Trigonal GeV3C3Sn from first principles

GeV3C3Sn was built from GeSi3C3Sn (P3m1; itself made from SiC by substitution) by replacing Si by V.

The geometry is from rVV10 (420 eV cutoff) under symmetry constraints. Single-point runs followed with r2SCAN.

Computing times, on virtual CPUs of a shared Intel Xeon (Granite Rapids) server
Method | k-points | One run
rVV10 | 12×12×3 | 73 s on 1 CPU
r2SCAN | 12×12×3 | 77 s on 1 CPU
One run is the wall time to compute the 8-atom cell from scratch, at fixed geometry with those k-points, plus any analysis of its bands, orbitals and charges, which differs between methods.

A machine-learned potential finds that this structure, once disturbed, distorts and gains at least 445 meV per atom. The density of states is a broadened average over interpolated bands, and can be 20% or more from the value at the Fermi level itself. The formation energy's elemental references include diamond-cubic C. The geometry comes from the rVV10 functional, which tends to make lattice constants too large, by up to about 3%.

The crystal is trigonal (P3m1). Its primitive cell in extended XYZ format, in Å:
8
Lattice="3.2102 0 0 -1.6051 2.7801 0 0 0 13.622" pbc="T T T"
C 1.605 0.927 9.317
C 0 1.853 4.095
C 0 0 6.727
V 0 1.853 6.05
V 0 0 8.707
V 0 0 3.573
Ge 0 0 0.955
Sn 1.605 0.927 11.686

In rVV10 it is unstable against its elements.

Property | rVV10 | r2SCAN
Formation energy (eV/atom) | 0.204 | n/a
Volume per atom (Å³) | 15.20 | n/a
Density of states at E_F (states/eV per atom) | 0.69 | 0.59

It has no band gap in rVV10, and the states at the Fermi level are mainly V d.